Cubic V6Ni16Ge7 from first principles

The starting structure is that of Ti6Ni16Ge7 (Fm-3m), with Ti replaced by V.

Method
VASP relaxed the atoms and the lattice in PBE, with PBE PAW potentials (V_pv, Ni_pv, Ge_d), a 520 eV cutoff, Gaussian smearing of 0.1 eV and 4×4×4 k-points along the computed cell's own vectors. The spins are collinear and spin–orbit coupling is left out, so no moment has an orbital part. An atom's moment is the part within a sphere round it, so the atoms' moments needn't add up to the cell's. In a test, such moments on V to Ni lay typically 0.2 to 0.4 μB from measured ordered moments. In a test, a search of spin orders like the one below ended with antiparallel spins for three in four known antiferromagnets, and with parallel ones for seven in eight ferromagnets.

Computing times, on virtual CPUs of a shared Intel Xeon server
Method | k-points | Work | Runs | Total CPU time
PBE (VASP) | 4×4×4 | 1 cell of 29 atoms, relaxed | 4 | 5.4 h
A total includes any relaxation, mostly from another method's geometry, and further runs for band edges, spin states, other properties or references, whose cells and meshes can differ.

The PBE formation energy is against the pure elements, each relaxed by the same method, and has no fitted corrections. In a test on known compounds, such values lay typically 0.05 eV per atom from measured enthalpies, and over 0.18 in one case of ten. It doesn't show whether the crystal is stable against other compounds.

Structure
The crystal is cubic (Fm-3m). Its 29-atom cell in POSCAR format:
V6Ni16Ge7
1.0
0 5.643 5.643
5.643 0 5.643
5.643 5.643 0
V Ni Ge
6 16 7
Direct
0.1788 0.8212 0.8212
0.1788 0.8212 0.1788
0.8212 0.1788 0.1788
0.8212 0.1788 0.8212
0.8212 0.8212 0.1788
0.1788 0.1788 0.8212
0.3822 0.3822 0.3822
0.4988 0.8337 0.8337
0.6178 0.6178 0.1465
0.1663 0.1663 0.5012
0.8337 0.8337 0.4988
0.1663 0.1663 0.1663
0.8337 0.8337 0.8337
0.3822 0.3822 0.8535
0.8337 0.4988 0.8337
0.6178 0.6178 0.6178
0.3822 0.8535 0.3822
0.1465 0.6178 0.6178
0.6178 0.1465 0.6178
0.1663 0.5012 0.1663
0.8535 0.3822 0.3822
0.5012 0.1663 0.1663
0 0 0.5
0.5 0 0.5
0.5 0.5 0.5
0 0.5 0
0.5 0.5 0
0.5 0 0
0 0.5 0.5

Spin moments in μB, in the same order of atoms:
PBE: 1.17 1.17 1.17 1.17 1.17 1.17 0.04 0.17 0.04 0.17 0.17 0.17 0.17 0.04 0.17 0.04 0.04 0.04 0.04 0.17 0.04 0.17 −0.02 −0.02 −0.01 −0.02 −0.02 −0.02 −0.02

Results
Net spin moment of the 29-atom cell: PBE gives 9.28 μB
Formation energy: PBE gives −0.239 eV/atom
Volume: PBE gives 12.39 Å³ per atom

In PBE the state given has parallel spins, and no gap or one of under 0.1 eV. Its spins started with sizes of 2.5 μB on V and 1.5 μB on Ni. The crystal was first relaxed from a start with parallel spins, and two other patterns of signs were then tried at that geometry. The first state is the one given. The nearest other had antiparallel spins that don't cancel, with a net moment of 6.56 μB for this cell, and lay 17 meV per atom of V above it. An order that wasn't tried may lie lower. The relaxation kept the symmetry of the atoms and their starting spins. Any distortions of under 0.02 Å were then averaged out.